Relaxed structures: SiTe

In SiTe, one Te atom in 24 (site 3 of 3) was replaced by Se or I. All runs used one cell of 48 atoms, in which the atoms and the lattice relaxed.

SiTe (P-3m1), relaxed in r2SCAN+rVV10 (our DFT code):
{"group": "P-3m1", "cell": {"a": 3.858, "c": 23.964}, "sites": [["Si", "2c", 0, 0, 0.1987], ["Si", "2d", "1/3", "2/3", 0.1347], ["Si", "2d", "1/3", "2/3", 0.4681], ["Te", "2c", 0, 0, 0.4065], ["Te", "2d", "1/3", "2/3", 0.7396], ["Te", "2d", "1/3", "2/3", 0.927]]}

SiTe (P-3m1), relaxed in rVV10 (our DFT code):
{"group": "P-3m1", "cell": {"a": 3.935, "c": 23.912}, "sites": [["Si", "2c", 0, 0, 0.2004], ["Si", "2d", "1/3", "2/3", 0.1337], ["Si", "2d", "1/3", "2/3", 0.4667], ["Te", "2c", 0, 0, 0.4042], ["Te", "2d", "1/3", "2/3", 0.7368], ["Te", "2d", "1/3", "2/3", 0.9291]]}

SiTe (P-3m1), relaxed in SCAN+rVV10 (VASP):
{"group": "P-3m1", "cell": {"a": 3.843, "c": 24.02}, "sites": [["Si", "2c", 0, 0, 0.1975], ["Si", "2d", "1/3", "2/3", 0.5314], ["Si", "2d", "1/3", "2/3", 0.8655], ["Te", "2c", 0, 0, 0.4073], ["Te", "2d", "1/3", "2/3", 0.0731], ["Te", "2d", "1/3", "2/3", 0.259]]}

SiTe (P-3m1), relaxed in LDA (CP2K):
{"group": "P-3m1", "cell": {"a": 3.824, "c": 23.403}, "sites": [["Si", "2c", 0, 0, 0.1983], ["Si", "2d", "1/3", "2/3", 0.5315], ["Si", "2d", "1/3", "2/3", 0.8647], ["Te", "2c", 0, 0, 0.4049], ["Te", "2d", "1/3", "2/3", 0.0715], ["Te", "2d", "1/3", "2/3", 0.2622]]}

I substituting for Te (site 3 of 3) in SiTe (P-3m1), 1 in 24, relaxed in r2SCAN+rVV10 (our DFT code):
{"group": "P3m1", "cell": {"a": 7.731, "c": 23.929}, "sites": [["I", "1a", 0, 0, 0.9339], ["Si", "1a", 0, 0, 0.135], ["Si", "1a", 0, 0, 0.4688], ["Si", "1b", "1/3", "2/3", 0.1995], ["Si", "1b", "1/3", "2/3", 0.8033], ["Si", "1c", "2/3", "1/3", 0.5326], ["Si", "1c", "2/3", "1/3", 0.8648], ["Si", "3d", 0, 0.5, 0.1352], ["Si", "3d", 0.0002, 0.5001, 0.4686], ["Si", "3d", 0.1667, 0.3334, 0.5327], ["Si", "3d", 0.1772, 0.3545, 0.8591], ["Si", "3d", 0.328, 0.164, 0.8012], ["Si", "3d", 0.3335, 0.1667, 0.1993], ["Te", "1a", 0, 0, 0.7381], ["Te", "1b", "1/3", "2/3", 0.407], ["Te", "1b", "1/3", "2/3", 0.5944], ["Te", "1c", "2/3", "1/3", 0.0733], ["Te", "1c", "2/3", "1/3", 0.261], ["Te", "3d", 0.0029, 0.5015, 0.9248], ["Te", "3d", 0.1666, 0.3332, 0.261], ["Te", "3d", 0.167, 0.334, 0.0735], ["Te", "3d", 0.3333, 0.1667, 0.4071], ["Te", "3d", 0.3336, 0.1668, 0.5942], ["Te", "3d", 0.5008, 0.0016, 0.7394]]}

I substituting for Te (site 3 of 3) in SiTe (P-3m1), 1 in 24, relaxed in rVV10 (our DFT code):
{"group": "P3m1", "cell": {"a": 7.884, "c": 23.897}, "sites": [["I", "1a", 0, 0, 0.9363], ["Si", "1a", 0, 0, 0.1338], ["Si", "1a", 0, 0, 0.4675], ["Si", "1b", "1/3", "2/3", 0.2014], ["Si", "1b", "1/3", "2/3", 0.8024], ["Si", "1c", "2/3", "1/3", 0.534], ["Si", "1c", "2/3", "1/3", 0.8661], ["Si", "3d", 0.0001, 0.5001, 0.1342], ["Si", "3d", 0.0003, 0.5001, 0.4673], ["Si", "3d", 0.1668, 0.3336, 0.5342], ["Si", "3d", 0.1786, 0.3573, 0.8594], ["Si", "3d", 0.3275, 0.1638, 0.7995], ["Si", "3d", 0.3336, 0.1668, 0.201], ["Te", "1a", 0, 0, 0.7354], ["Te", "1b", "1/3", "2/3", 0.4046], ["Te", "1b", "1/3", "2/3", 0.5969], ["Te", "1c", "2/3", "1/3", 0.0712], ["Te", "1c", "2/3", "1/3", 0.2637], ["Te", "3d", 0.0037, 0.5018, 0.9267], ["Te", "3d", 0.1666, 0.3331, 0.2638], ["Te", "3d", 0.1672, 0.3343, 0.0715], ["Te", "3d", 0.3332, 0.1666, 0.4049], ["Te", "3d", 0.3338, 0.1669, 0.5966], ["Te", "3d", 0.5007, 0.0014, 0.7367]]}

I substituting for Te (site 3 of 3) in SiTe (P-3m1), 1 in 24, relaxed in SCAN+rVV10 (VASP):
{"group": "P3m1", "cell": {"a": 7.702, "c": 23.981}, "sites": [["I", "1a", 0, 0, 0.9341], ["Si", "1a", 0, 0, 0.1345], ["Si", "1a", 0, 0, 0.4702], ["Si", "1b", "1/3", "2/3", 0.1981], ["Si", "1b", "1/3", "2/3", 0.8038], ["Si", "1c", "2/3", "1/3", 0.5331], ["Si", "1c", "2/3", "1/3", 0.8642], ["Si", "3d", 0.0001, 0.5, 0.1347], ["Si", "3d", 0.0002, 0.5001, 0.4702], ["Si", "3d", 0.1667, 0.3335, 0.5332], ["Si", "3d", 0.1772, 0.3545, 0.8582], ["Si", "3d", 0.3271, 0.1635, 0.8016], ["Si", "3d", 0.3335, 0.1668, 0.1979], ["Te", "1a", 0, 0, 0.7386], ["Te", "1b", "1/3", "2/3", 0.4087], ["Te", "1b", "1/3", "2/3", 0.5946], ["Te", "1c", "2/3", "1/3", 0.0732], ["Te", "1c", "2/3", "1/3", 0.2594], ["Te", "3d", 0.0032, 0.5016, 0.9237], ["Te", "3d", 0.1666, 0.3331, 0.2594], ["Te", "3d", 0.167, 0.3341, 0.0734], ["Te", "3d", 0.3333, 0.1667, 0.4089], ["Te", "3d", 0.3336, 0.1668, 0.5944], ["Te", "3d", 0.5011, 0.0022, 0.7402]]}

I substituting for Te (site 3 of 3) in SiTe (P-3m1), 1 in 24, relaxed in LDA (CP2K):
{"group": "P3m1", "cell": {"a": 7.658, "c": 23.345}, "sites": [["I", "1a", 0, 0, 0.9347], ["Si", "1a", 0, 0, 0.1356], ["Si", "1a", 0, 0, 0.4693], ["Si", "1b", "1/3", "2/3", 0.1991], ["Si", "1b", "1/3", "2/3", 0.8018], ["Si", "1c", "2/3", "1/3", 0.532], ["Si", "1c", "2/3", "1/3", 0.8636], ["Si", "3d", 0.0001, 0.5001, 0.1359], ["Si", "3d", 0.0004, 0.5002, 0.4692], ["Si", "3d", 0.1668, 0.3337, 0.5322], ["Si", "3d", 0.1764, 0.3528, 0.8592], ["Si", "3d", 0.329, 0.1645, 0.8018], ["Si", "3d", 0.3334, 0.1667, 0.1989], ["Te", "1a", 0, 0, 0.7364], ["Te", "1b", "1/3", "2/3", 0.4052], ["Te", "1b", "1/3", "2/3", 0.5963], ["Te", "1c", "2/3", "1/3", 0.0717], ["Te", "1c", "2/3", "1/3", 0.2629], ["Te", "3d", 0.0025, 0.5012, 0.9268], ["Te", "3d", 0.1666, 0.3332, 0.2629], ["Te", "3d", 0.167, 0.334, 0.0719], ["Te", "3d", 0.3333, 0.1666, 0.4055], ["Te", "3d", 0.3337, 0.1668, 0.596], ["Te", "3d", 0.5012, 0.0023, 0.737]]}
